Relaxed structures: InGaP2

In InGaP2, one Ga atom in 8 was replaced by Cd or Sn. All runs used one cell of 32 atoms, in which the atoms and the lattice relaxed.

Cd substituting for Ga in InGaP2 (P-4m2), 1 in 8, relaxed in PBEsol:
{"group": "I-42m", "cell": {"a": 11.337, "c": 11.401}, "sites": [["Cd", "2a", 0, 0, 0], ["Ga", "2b", 0, 0, 0.5], ["Ga", "4c", 0, 0.5, 0], ["Ga", "8i", 0.2471, 0.2471, 0.5025], ["In", "16j", 0.0014, 0.2516, 0.2503], ["P", "8i", 0.1228, 0.1228, 0.6163], ["P", "8i", 0.1324, 0.1324, 0.1193], ["P", "16j", 0.1244, 0.3746, 0.8869]]}

Sn substituting for Ga in InGaP2 (P-4m2), 1 in 8, relaxed in PBEsol:
{"group": "I-42m", "cell": {"a": 11.394, "c": 11.428}, "sites": [["Ga", "2b", 0, 0, 0.5], ["Ga", "4c", 0, 0.5, 0], ["Ga", "8i", 0.2462, 0.2462, 0.4993], ["In", "16j", 0.0014, 0.253, 0.7476], ["P", "8i", 0.1234, 0.1234, 0.615], ["P", "8i", 0.1344, 0.1344, 0.1224], ["P", "16j", 0.1243, 0.3749, 0.8867], ["Sn", "2a", 0, 0, 0]]}
